Relaxed structures: Ga5Al3N4P4

One point defect at a time was put into Ga5Al3N4P4: Ga-on-Al antisite (next to 3 N and 1 P); P vacancy (next to 1 Al and 3 Ga); O interstitial. The perfect cell has 48 atoms. Its lattice was held, and the atoms relaxed.

A neutral Ga-on-Al antisite (next to 3 N and 1 P) in Ga5Al3N4P4 (R3m), 48-atom cell, relaxed in r2SCAN:
48
Lattice="0 6.0772 0 5.263 3.0386 0 -1.7543 -1.0129 -23.1807" pbc="T T T"
Ga -0.002 2.027 -23.174
Ga 1.756 5.066 -23.174
Ga 3.509 8.101 -23.174
N -0.005 2.029 -21.233
N 1.76 5.067 -21.233
N 3.509 8.097 -21.233
Ga -0.003 4.05 -20.673
Ga 3.509 4.055 -20.673
Ga 1.757 7.088 -20.673
N 1.697 1.046 -18.724
N 3.509 3.985 -18.724
N 0.057 4.085 -18.724
Al 0 0 -18.219
Al 1.754 3.039 -18.219
Ga 3.509 6.077 -18.146
P 0 0 -15.868
P 1.754 3.039 -15.868
P 3.509 6.077 -15.816
Al 0.017 2.016 -14.866
Al 3.509 2.046 -14.866
Al 1.737 5.055 -14.866
P 0 2.026 -12.517
P 3.509 2.026 -12.517
P 1.754 5.064 -12.517
Ga 1.754 1.013 -11.541
Ga 0 4.052 -11.541
Ga 3.509 4.051 -11.541
P 1.755 1.013 -9.224
P 0 4.051 -9.224
P 3.509 4.052 -9.224
Ga 0 0 -8.253
Ga 1.754 3.039 -8.253
Ga 3.509 6.077 -8.252
P 0 0 -5.943
P 1.754 3.039 -5.943
P 3.509 6.077 -5.943
Al 0 2.025 -4.944
Al 3.508 2.026 -4.944
Al 1.754 5.064 -4.944
N 0 2.025 -3.062
N 3.508 2.026 -3.062
N 1.755 5.064 -3.062
Ga 1.754 1.013 -2.488
Ga 0 4.051 -2.49
Ga 3.509 4.051 -2.488
N 1.754 1.013 -0.551
N 0 4.051 -0.556
N 3.509 4.051 -0.551

A neutral Ga-on-Al antisite (next to 3 N and 1 P) in Ga5Al3N4P4 (R3m), 48-atom cell, relaxed in PBEsol:
48
Lattice="0 6.0587 0 5.247 3.0294 0 -1.749 -1.0098 -23.2195" pbc="T T T"
Ga -0.001 2.021 -23.211
Ga -1.749 5.047 -23.211
Ga 1.751 5.05 -23.211
N -0.004 2.022 -21.267
N 1.754 5.052 -21.267
N 3.498 8.073 -21.267
Ga -0.003 4.037 -20.712
Ga 3.498 4.043 -20.712
Ga 1.753 7.067 -20.712
N 1.698 1.04 -18.759
N 3.498 3.98 -18.759
N 0.052 4.069 -18.759
Al 0 0 -18.266
Al 1.749 3.029 -18.266
Ga 3.498 6.059 -18.191
P 0 0 -15.911
P 1.749 3.029 -15.911
P 3.498 6.059 -15.856
Al 0.018 2.009 -14.894
Al 3.498 2.04 -14.894
Al 1.731 5.039 -14.894
P 0 2.019 -12.544
P 3.498 2.02 -12.544
P 1.749 5.049 -12.544
Ga 1.749 1.01 -11.556
Ga 0 4.039 -11.556
Ga 3.498 4.039 -11.556
P -0.001 4.039 -9.245
P 3.498 4.04 -9.245
P 1.749 7.068 -9.245
Ga 0 0 -8.257
Ga 1.749 3.029 -8.257
Ga 3.498 6.059 -8.255
P 0 0 -5.958
P 1.749 3.029 -5.958
P 3.498 6.059 -5.956
Al 0 2.019 -4.935
Al 3.498 2.02 -4.935
Al 1.749 5.049 -4.935
N 0 2.019 -3.054
N 3.498 2.02 -3.054
N 1.749 5.049 -3.054
Ga 1.749 1.01 -2.486
Ga 0 4.039 -2.488
Ga 3.498 4.039 -2.486
N 0 4.039 -0.551
N 1.749 1.01 -0.547
N 3.498 4.039 -0.547

A neutral P vacancy (next to 1 Al and 3 Ga) in Ga5Al3N4P4 (R3m), 48-atom cell, relaxed in r2SCAN:
47
Lattice="0 6.0772 0 5.263 3.0386 0 -1.7543 -1.0129 -23.1807" pbc="T T T"
Ga 3.476 2.007 -23.151
Ga -0.03 2.01 -23.149
Ga 1.726 5.046 -23.149
N -0.045 2.002 -21.212
N 3.46 1.998 -21.215
N 1.712 5.037 -21.212
Ga 1.693 0.977 -20.651
Ga -0.053 4.036 -20.656
Ga 3.469 4.013 -20.656
N 1.683 0.972 -18.699
N -0.069 4.026 -18.706
N 3.452 4.005 -18.706
Al 1.681 3.006 -18.226
Al 3.444 6.03 -18.226
Al -0.073 -0.042 -18.141
P 1.642 2.99 -15.915
P 3.41 6.004 -15.915
P -0.109 -0.063 -15.717
Al 3.321 1.917 -14.827
Al -0.101 2.034 -14.805
Al 1.711 4.973 -14.805
Ga 2.407 1.39 -12.549
P 0.121 2.191 -12.448
P 1.958 5.087 -12.448
Ga 3.768 3.75 -11.52
Ga -0.131 4.427 -11.52
P 1.805 1.042 -9.435
P 0.064 4.103 -9.174
P 3.585 4.081 -9.174
Ga 1.822 2.973 -8.253
Ga 3.486 6.168 -8.253
Ga 0.144 0.083 -8.2
P 0.019 0.011 -5.897
P 1.765 3.045 -5.931
P 3.52 6.083 -5.931
Al 0.01 2.041 -4.899
Al 3.513 2.028 -4.905
Al 1.772 5.066 -4.899
N -0.006 2.028 -3.025
N 3.503 2.022 -3.029
N 1.753 5.058 -3.025
Ga 1.745 1.007 -2.456
Ga -0.01 4.046 -2.457
Ga 3.498 4.045 -2.457
N 1.73 0.999 -0.524
N -0.025 4.038 -0.525
N 3.485 4.037 -0.525

A neutral P vacancy (next to 1 Al and 3 Ga) in Ga5Al3N4P4 (R3m), 48-atom cell, relaxed in PBEsol:
47
Lattice="0 6.0587 0 5.247 3.0294 0 -1.749 -1.0098 -23.2195" pbc="T T T"
Ga -0.032 2.003 -23.185
Ga 3.463 1.999 -23.187
Ga 1.718 5.029 -23.185
N -0.045 1.997 -21.243
N 3.45 1.992 -21.246
N 1.707 5.022 -21.243
Ga 1.689 0.975 -20.68
Ga -0.051 4.025 -20.685
Ga 3.461 4.002 -20.685
N 1.682 0.971 -18.724
N -0.064 4.017 -18.731
N 3.447 3.995 -18.731
Al 1.682 3 -18.254
Al 3.439 6.015 -18.254
Al -0.065 -0.038 -18.163
P 1.652 2.984 -15.94
P 3.41 5.997 -15.94
P -0.095 -0.055 -15.732
Al 3.324 1.919 -14.824
Al -0.09 2.04 -14.811
Al 1.722 4.96 -14.811
Ga 2.412 1.392 -12.541
P 0.127 2.197 -12.452
P 1.966 5.07 -12.452
Ga 3.765 3.731 -11.535
Ga -0.133 4.425 -11.535
P 1.79 1.033 -9.531
P 0.064 4.095 -9.196
P 3.578 4.067 -9.196
Ga 1.812 2.94 -8.299
Ga 3.452 6.158 -8.299
Ga 0.154 0.089 -8.225
P 1.75 3.028 -5.97
P 3.497 6.06 -5.97
P 0.012 0.007 -5.921
Al -0.004 2.032 -4.906
Al 3.485 2.012 -4.913
Al 1.758 5.04 -4.906
N -0.015 2.019 -3.026
N 3.484 2.012 -3.03
N 1.741 5.037 -3.026
Ga 1.732 1 -2.461
Ga -0.017 4.03 -2.46
Ga 3.481 4.029 -2.46
N 1.72 0.993 -0.524
N -0.029 4.024 -0.524
N 3.47 4.022 -0.524

A neutral O interstitial in Ga5Al3N4P4 (R3m), 48-atom cell, relaxed in r2SCAN:
49
Lattice="0 6.0772 0 5.263 3.0386 0 -1.7543 -1.0129 -23.1807" pbc="T T T"
N 0 2.026 -21.261
N 3.509 2.026 -21.254
N 1.755 5.064 -21.254
Ga 1.75 1.016 -20.715
Ga 0.001 4.046 -20.715
Ga 3.514 4.055 -20.715
N 1.748 1.017 -18.778
N 0.001 4.044 -18.778
N 3.516 4.056 -18.778
Al 1.773 3.049 -18.284
Al 0.001 6.057 -18.285
Al 3.492 6.088 -18.285
P 1.817 3.075 -15.966
P 0.002 6.007 -15.967
P 3.449 6.114 -15.967
Al 0.001 2.026 -15.218
Al 3.511 2.027 -14.909
Al 1.756 5.065 -14.909
O -0.005 2.023 -13.524
P 3.509 2.026 -12.53
P 1.755 5.064 -12.53
P -0.001 2.025 -11.96
Ga 3.399 3.988 -11.393
Ga 0 4.177 -11.396
Ga 1.863 7.027 -11.396
P 3.476 4.032 -9.092
P -0.001 4.087 -9.095
P 1.784 7.071 -9.095
Ga -0.001 0.021 -8.142
Ga 1.733 3.026 -8.141
Ga 3.527 6.066 -8.142
P -0.001 0.009 -5.857
P 1.745 3.033 -5.856
P 3.516 6.072 -5.857
Al -0.001 2.025 -4.864
Al 3.508 2.025 -4.885
Al 1.754 5.064 -4.885
N 0 2.026 -2.999
N 3.508 2.026 -3.015
N 1.754 5.064 -3.015
Ga -0.001 4.053 -2.46
Ga 3.508 4.051 -2.46
Ga 1.755 7.088 -2.46
N 0 4.053 -0.538
N 3.508 4.051 -0.538
N 1.756 7.089 -0.538
Ga 0 0 0
Ga 1.754 3.039 -0.005
Ga 3.509 6.077 0

A neutral O interstitial in Ga5Al3N4P4 (R3m), 48-atom cell, relaxed in PBEsol:
49
Lattice="0 6.0587 0 5.247 3.0294 0 -1.749 -1.0098 -23.2195" pbc="T T T"
N 0.001 2.02 -21.296
N 3.499 2.021 -21.288
N 1.751 5.05 -21.288
Ga 1.745 1.014 -20.754
Ga 0.002 4.034 -20.754
Ga 3.504 4.043 -20.753
N 1.743 1.016 -18.813
N 0.002 4.031 -18.813
N 3.507 4.044 -18.812
Al 1.767 3.04 -18.326
Al 0.002 6.041 -18.329
Al 3.484 6.069 -18.329
P 1.818 3.069 -16.005
P 0.007 5.986 -16.01
P 3.439 6.101 -16.01
Al 0.003 2.021 -15.245
Al 3.505 2.023 -14.934
Al 1.756 5.053 -14.934
O -0.023 2.006 -13.54
P 3.498 2.022 -12.562
P 1.752 5.048 -12.562
P -0.004 2.017 -11.97
Ga 3.378 3.97 -11.403
Ga 0 4.174 -11.415
Ga 1.866 7.001 -11.415
P 3.46 4.017 -9.109
P -0.003 4.075 -9.118
P 1.778 7.048 -9.118
Ga -0.001 0.022 -8.149
Ga 1.722 3.014 -8.146
Ga 3.516 6.047 -8.149
P -0.001 0.01 -5.871
P 1.738 3.023 -5.869
P 3.506 6.053 -5.871
Al -0.002 2.019 -4.857
Al 3.497 2.019 -4.881
Al 1.748 5.049 -4.881
N -0.001 2.019 -2.99
N 3.498 2.02 -3.008
N 1.749 5.049 -3.008
Ga -0.001 4.041 -2.46
Ga 3.497 4.038 -2.46
Ga 1.75 7.067 -2.46
N 0 4.041 -0.535
N 3.497 4.039 -0.534
N 1.751 7.067 -0.535
Ga 0.001 0.001 0.001
Ga 1.749 3.03 -0.004
Ga 3.499 6.059 0.001
